Relaxed structures: DyPtBi

Biaxial strain was applied to DyPtBi in the (001) plane. Positive strain is tensile. The atoms and the rest of the lattice relaxed, so that the only stress is the imposed one.

DyPtBi (F-43m), -0.75% biaxial strain in the (001) plane, spin-polarized, relaxed in PBE (VASP):
{"group": "I-4m2", "cell": {"a": 4.758, "c": 6.824}, "sites": [["Bi", "2a", 0, 0, 0], ["Dy", "2b", 0, 0, 0.5], ["Pt", "2c", 0, 0.5, 0.25]]}

DyPtBi (F-43m), -1.5% biaxial strain in the (001) plane, spin-polarized, relaxed in PBE (VASP):
{"group": "I-4m2", "cell": {"a": 4.722, "c": 6.892}, "sites": [["Bi", "2a", 0, 0, 0], ["Dy", "2b", 0, 0, 0.5], ["Pt", "2c", 0, 0.5, 0.25]]}

DyPtBi (F-43m), -2.25% biaxial strain in the (001) plane, spin-polarized, relaxed in PBE (VASP):
{"group": "I-4m2", "cell": {"a": 4.686, "c": 6.941}, "sites": [["Bi", "2a", 0, 0, 0], ["Dy", "2b", 0, 0, 0.5], ["Pt", "2c", 0, 0.5, 0.25]]}

DyPtBi (F-43m), -2.25% biaxial strain in the (001) plane, other dimensions held, spin-polarized, relaxed in PBE (VASP):
{"group": "I-4m2", "cell": {"a": 4.686, "c": 6.779}, "sites": [["Bi", "2a", 0, 0, 0], ["Dy", "2b", 0, 0, 0.5], ["Pt", "2c", 0, 0.5, 0.25]]}
